HfZr2Ru9C3 (P-3m1)

This crystal was modelled from HfRu3C (Pm-3m) by replacing 66.7% of the Hf by Zr in an ordered pattern.

How was it computed?
r2SCAN: meta-GGA DFT (VASP), gave the structure
PBEsol: plane-wave DFT (GPAW), relaxed for itself
SevenNet-l3i5: machine-learned potential, relaxed for itself

Computing times, on virtual CPUs of a shared Intel Xeon server
Method | k-points | One run
r2SCAN (VASP) | 6×6×4 | not given
r2SCAN (GPAW) | 6×6×4 | 5 min on 8 CPUs
PBEsol (GPAW) | 6×6×4 | 3.1 min on 6 CPUs
MS1 (VASP) | 6×6×4 | not given
SevenNet-l3i5 | n/a | under 1 s on 1 CPU
One run is the wall time to compute the 15-atom cell from scratch, at fixed geometry with those k-points, plus any analysis of its bands, orbitals and charges, which differs between methods.

The formation energy's elemental references include diamond-cubic C. The density of states is a broadened average over interpolated bands, and can be 20% or more from the value at the Fermi level itself. The k-mesh alone can make changes of about 3% in the density of states, so its trend here is hardly resolved.

What does the calculation predict?
Method | Formation energy (eV/atom) | Volume per atom (Å³) | Bulk modulus (GPa) | Density of states within 0.4 eV of E_F (states/eV per atom)
r2SCAN | −0.414 | 13.48 | n/a | 0.31
PBEsol | −0.368 | 13.23 | n/a | 0.33
SevenNet-l3i5 | −0.357 | 13.76 | 257 | n/a

It has no band gap in r2SCAN, and the states at the Fermi level are mainly Ru d.

What is known of its stability?
At 0 K, SevenNet-l3i5 finds it unstable, with imaginary vibration at the zone centre (down to 70i cm⁻¹).

Where are the atoms?
{"space_group": "P-3m1 (No. 164)", "abc_angstrom": [5.754, 5.754, 7.053], "angles": [90, 90, 120], "sites": [["C", "2d", 0.6667, 0.3333, 0.3332], ["C", "1a", 0, 0, 0], ["Ru", "6i", 0.3324, 0.1662, 0.1677], ["Ru", "3f", 0, 0.5, 0.5], ["Zr", "2d", 0.3333, 0.6667, 0.1664], ["Hf", "1b", 0, 0, 0.5]]}